Cu2MgGeSe4 (I-4)

This crystal was built from Cu2ZnGeTe4 (I-4) by replacing Te by Se, then replacing Zn by Mg.

Structure relaxed by HSE06 in the program VASP. Also run on that structure: mBJ (VASP). Relaxed separately: r2SCAN (VASP) and the machine-learned potential PET-OMAD-S.

Computing times, on virtual CPUs of a shared Intel Xeon server
Method | k-points | One run
HSE06 (VASP) | 3×3×3 | 4.7 min on 8 CPUs
r2SCAN (VASP) | 7×7×7 | 4.8 min on 12 CPUs
mBJ (VASP) | 7×7×7 | 30 min on 2 CPUs
B3PW91 (VASP) | 3×3×3 | 3.6 min on 8 CPUs
PET-OMAD-S | n/a | under 1 s on 1 CPU
One run is the wall time to compute the 8-atom cell from scratch, at fixed geometry with those k-points, plus any analysis of its bands, orbitals and charges, which differs between methods. Semilocal runs correct the energies, forces and stresses of HSE06 (VASP) and B3PW91 (VASP) for a coarse k-mesh, and a single run's time leaves them out.

The HSE06 k-mesh is coarse, which can put its gap about 0.05 eV off.

Band gap (eV): HSE06 gives 1.42, r2SCAN gives 0.52, mBJ gives 0.91
Formation energy (eV/atom): HSE06 gives −0.625, r2SCAN gives −0.581, PET-OMAD-S gives −0.460
Volume per atom (Å³): HSE06 gives 22.87, r2SCAN gives 22.62, PET-OMAD-S gives 22.25
Bulk modulus (GPa): PET-OMAD-S gives 62
Harmonic-mean electron mass (m_e): r2SCAN gives 0.101
Harmonic-mean hole mass (m_e): r2SCAN gives 0.30

In HSE06 the gap is direct; the valence edge is mainly Se p and Cu d. PBEsol in the program Quantum ESPRESSO disagrees on the band gap, giving 0.14 eV.

At 0 K, PET-OMAD-S finds no imaginary vibration in a supercell of 64 atoms.

The crystal is tetragonal (I-4). Its primitive cell in POSCAR format:
Cu2MgGeSe4
1.0
-2.8377 2.8377 5.6813
2.8377 -2.8377 5.6813
2.8377 2.8377 -5.6813
Cu Mg Ge Se
2 1 1 4
Direct
0 0 0
0.25 0.75 0.5
0.5 0.5 0
0.75 0.25 0.5
0.8837 0.3641 0.9876
0.6359 0.6236 0.5197
0.3764 0.8961 0.0124
0.1039 0.1163 0.4803

Mg has 4 Se at 2.56 Å; Cu has 4 Se at 2.43 to 2.47 Å; Ge has 4 Se at 2.39 Å.